Crystal record: Pt6NiPdSi8 (Cm)

This crystal was built from Pt3NiSi4 (Pm; itself made from PtSi by substitution) by replacing 50% of the Ni by Pd in an ordered pattern.

The geometry is from PBEsol (VASP, 450 eV cutoff) under symmetry constraints. Values from the machine-learned potential PET-OMat-S follow a separate relaxation.

Computing times, on virtual CPUs of a shared server
Method | k-points | One run
PBEsol (VASP) | 5×5×5 | 2.8 min on 8 CPUs
r2SCAN+rVV10 (VASP) | 5×5×5 | 13 min on 16 CPUs
PET-OMat-S | n/a | under 1 s on 1 CPU
One run is the wall time to compute the 16-atom cell from scratch, at fixed geometry with those k-points, plus any analysis of its bands, orbitals and charges, which differs between methods.

The density of states is a broadened average over interpolated bands, and can be 20% or more from the value at the Fermi level itself. The properties listed below are for a state with no moment on Ni.

The crystal is monoclinic (Cm). Its primitive cell in POSCAR format:
Pt6NiPdSi8
1.0
-5.5023 -3.561 0.0051
5.5023 -3.561 -0.0051
-0.0052 3.561 5.915
Si Pd Ni Pt
8 1 1 6
Direct
0.693 0.382 0.0751
0.2038 0.8801 0.084
0.051 0.3686 0.9132
0.5446 0.8622 0.9132
0.1328 0.2989 0.4317
0.6185 0.7964 0.4149
0.6215 0.4474 0.5889
0.1415 0.9674 0.5889
0.9021 0.9027 0.8048
0.402 0.4045 0.8066
0.0976 0.5987 0.6963
0.5972 0.0986 0.6958
0.6576 0.1578 0.3088
0.151 0.6512 0.3088
0.8409 0.8399 0.1846
0.3447 0.3436 0.1846

Formation energy (eV/atom): PBEsol gives −0.707, PET-OMat-S gives −0.623
Volume per atom (Å³): PBEsol gives 14.49, PET-OMat-S gives 14.91
Bulk modulus (GPa): PET-OMat-S gives 168
Density of states within 0.4 eV of E_F (states/eV per atom): PBEsol gives 0.25

It has no band gap in PBEsol.

At 0 K, PET-OMat-S finds no imaginary vibration at the zone centre.